Relaxed structures: KB2NbO6

In KB2NbO6, every K atom was replaced by Na, Rb or Cs. Each began in the structure of KB2NbO6, and the atoms and the lattice relaxed within its symmetry.

KB2NbO6 (R-3), relaxed in N12 (VASP):
{"group": "R-3", "cell": {"a": 5.054, "c": 17.083}, "sites": [["B", "6c", 0, 0, 0.2325], ["K", "3a", 0, 0, 0], ["Nb", "3b", 0, 0, 0.5], ["O", "18f", 0.028, 0.5612, 0.8997]]}

KB2NbO6 (R-3), relaxed in r2SCAN+D3(BJ)-ATM (our DFT code):
{"group": "R-3", "cell": {"a": 5.068, "c": 16.647}, "sites": [["B", "6c", 0, 0, 0.2347], ["K", "3a", 0, 0, 0], ["Nb", "3b", 0, 0, 0.5], ["O", "18f", 0.0276, 0.4611, 0.9022]]}

NaB2NbO6 (R-3), relaxed in PBEsol (our DFT code):
{"group": "R-3", "cell": {"a": 4.92, "c": 15.782}, "sites": [["B", "6c", 0, 0, 0.2393], ["Na", "3a", 0, 0, 0], ["Nb", "3b", 0, 0, 0.5], ["O", "18f", 0.0288, 0.4216, 0.9062]]}

NaB2NbO6 (R-3), relaxed in N12 (VASP):
{"group": "R-3", "cell": {"a": 4.902, "c": 15.796}, "sites": [["B", "6c", 0, 0, 0.2391], ["Na", "3a", 0, 0, 0], ["Nb", "3b", 0, 0, 0.5], ["O", "18f", 0.0298, 0.6035, 0.9054]]}

NaB2NbO6 (R-3), relaxed in r2SCAN+D3(BJ)-ATM (our DFT code):
{"group": "R-3", "cell": {"a": 4.895, "c": 15.602}, "sites": [["B", "6c", 0, 0, 0.2406], ["Na", "3a", 0, 0, 0], ["Nb", "3b", 0, 0, 0.5], ["O", "18f", 0.0298, 0.4182, 0.9071]]}

RbB2NbO6 (R-3), relaxed in PBEsol (our DFT code):
{"group": "R-3", "cell": {"a": 5.134, "c": 17.331}, "sites": [["B", "6c", 0, 0, 0.2317], ["Nb", "3b", 0, 0, 0.5], ["O", "18f", 0.026, 0.4889, 0.8995], ["Rb", "3a", 0, 0, 0]]}

CsB2NbO6 (R-3m), relaxed in PBEsol (our DFT code):
{"group": "R-3m", "cell": {"a": 5.157, "c": 18.384}, "sites": [["B", "6c", 0, 0, 0.2274], ["Cs", "3a", 0, 0, 0], ["Nb", "3b", 0, 0, 0.5], ["O", "18h", 0.026, 0.513, 0.8955]]}

CsB2NbO6 (R-3m), relaxed in N12 (VASP):
{"group": "R-3m", "cell": {"a": 5.126, "c": 18.833}, "sites": [["B", "6c", 0, 0, 0.2256], ["Cs", "3a", 0, 0, 0], ["Nb", "3b", 0, 0, 0.5], ["O", "18h", 0.0274, 0.5137, 0.8933]]}

CsB2NbO6 (R-3m), relaxed in r2SCAN+D3(BJ)-ATM (our DFT code):
{"group": "R-3m", "cell": {"a": 5.155, "c": 18.362}, "sites": [["B", "6c", 0, 0, 0.2275], ["Cs", "3a", 0, 0, 0], ["Nb", "3b", 0, 0, 0.5], ["O", "18h", 0.0268, 0.5134, 0.8956]]}

RbB2NbO6 (R-3), held on the lattice of KB2NbO6, relaxed in r2SCAN (our DFT code):
{"group": "R-3", "cell": {"a": 5.072, "c": 16.872}, "sites": [["B", "6c", 0, 0, 0.2343], ["Nb", "3b", 0, 0, 0.5], ["O", "18f", 0.0255, 0.481, 0.9019], ["Rb", "3a", 0, 0, 0]]}

RbB2NbO6 (R-3), held on the lattice of KB2NbO6, relaxed in PBEsol (our DFT code):
{"group": "R-3", "cell": {"a": 5.068, "c": 16.945}, "sites": [["B", "6c", 0, 0, 0.2337], ["Nb", "3b", 0, 0, 0.5], ["O", "18f", 0.0251, 0.5515, 0.9014], ["Rb", "3a", 0, 0, 0]]}

RbB2NbO6 (R-3), held on the lattice of KB2NbO6, relaxed in N12 (VASP):
{"group": "R-3", "cell": {"a": 5.054, "c": 17.084}, "sites": [["B", "6c", 0, 0, 0.2329], ["Nb", "3b", 0, 0, 0.5], ["O", "18f", 0.0263, 0.4841, 0.9001], ["Rb", "3a", 0, 0, 0]]}

RbB2NbO6 (R-3), held on the lattice of KB2NbO6, relaxed in r2SCAN+D3(BJ)-ATM (our DFT code):
{"group": "R-3", "cell": {"a": 5.068, "c": 16.646}, "sites": [["B", "6c", 0, 0, 0.2354], ["Nb", "3b", 0, 0, 0.5], ["O", "18f", 0.0252, 0.5413, 0.9029], ["Rb", "3a", 0, 0, 0]]}
